Relaxed structures from a DFT study of Nb on B's site in BN (P63/mmc)

They can include metastable forms and reference structures, such as a clean host or a free molecule. Learned potentials proposed many of the starting structures, and made any amorphous part.

A periodic cell (B47N48Nb, charge -1, net moment 3 μB), relaxed in DD-RSH-CAM:
96
Lattice="3.7508 -6.4965 6.5286 -7.5016 0 6.5286 -5.001 -8.662 0" pbc="T T T"
Nb -4.671 -7.405 0.4
B -3.768 -5.015 1.65
B -1.29 -0.727 1.644
N -2.506 -5.779 1.744
B -1.263 -5.055 1.708
N -1.256 -3.607 1.705
B -0.005 -2.876 1.703
N 0.001 -1.439 1.737
N -3.757 -3.576 1.766
B -2.512 -2.881 1.762
N -2.531 -1.456 1.759
B -3.713 -9.396 1.911
B -2.473 -7.245 1.916
N -3.644 -8.004 2.091
B -3.762 -12.265 4.835
N -2.514 -11.541 4.814
N 1.236 -5.046 4.807
N -5.009 -11.545 4.889
B -7.505 -10.102 4.912
B -5.005 -10.102 4.91
B -2.506 -10.103 4.884
N -8.758 -9.38 4.9
N -6.256 -9.381 4.919
N -3.754 -9.384 4.928
N -1.251 -9.383 4.899
B -8.75 -7.935 4.87
B -6.248 -7.937 4.91
B -3.753 -7.939 4.907
B -1.252 -7.94 4.919
N -7.501 -7.217 4.894
N -5.002 -7.217 4.941
N -2.499 -7.217 4.946
N -0.001 -7.218 4.896
B -7.498 -5.775 4.88
B -5 -5.779 4.921
B -2.502 -5.776 4.932
B -0.005 -5.773 4.878
N -6.25 -5.054 4.906
N -3.751 -5.053 4.934
N -1.254 -5.05 4.916
B -6.251 -3.613 4.892
B -3.752 -3.611 4.923
B -1.255 -3.607 4.909
N -5.003 -2.888 4.914
N -2.505 -2.884 4.925
B -5.005 -1.446 4.885
N -2.614 -14.52 7.886
N -1.236 -12.127 7.888
B -3.768 -13.736 8.024
N -3.753 -12.27 8.019
B -2.492 -11.522 8.028
N -6.253 -12.27 8.132
B -4.991 -11.554 8.101
N -5.003 -10.105 8.141
B -7.498 -11.552 8.158
N -7.492 -10.111 8.185
N -2.519 -10.076 8.188
B -6.247 -9.385 8.165
B -3.76 -9.371 8.168
B -1.264 -9.368 8.234
N -6.246 -7.94 8.172
N -3.763 -7.928 8.171
N -1.271 -7.927 8.22
B -7.49 -7.217 8.228
B -5.007 -7.212 8.159
B -2.515 -7.21 8.178
B -0.019 -7.214 8.227
N -7.504 -5.772 8.211
N -5.01 -5.77 8.153
N -2.517 -5.77 8.157
N -0.035 -5.774 8.177
B -3.76 -5.052 8.151
B -1.265 -5.051 8.156
B -6.26 -5.048 8.185
N -6.255 -3.609 8.204
N -3.748 -3.615 8.156
B -4.995 -2.899 8.218
N -9.975 -10.137 8.316
B -8.737 -9.393 8.284
N -8.712 -7.949 8.323
N -8.768 -13.706 11.152
B -7.505 -14.435 11.279
N -6.248 -13.704 11.343
B -8.764 -12.258 11.301
B -6.247 -12.262 11.334
N -7.499 -11.542 11.313
B -3.757 -7.949 11.345
N -5.006 -7.225 11.317
B -5.02 -5.772 11.299
N -4.998 -11.547 11.38
B -7.503 -10.104 11.384
B -5.002 -10.106 11.388
N -6.251 -9.384 11.396
N -3.752 -9.388 11.392
B -6.254 -7.94 11.385
N -2.508 -7.226 11.354
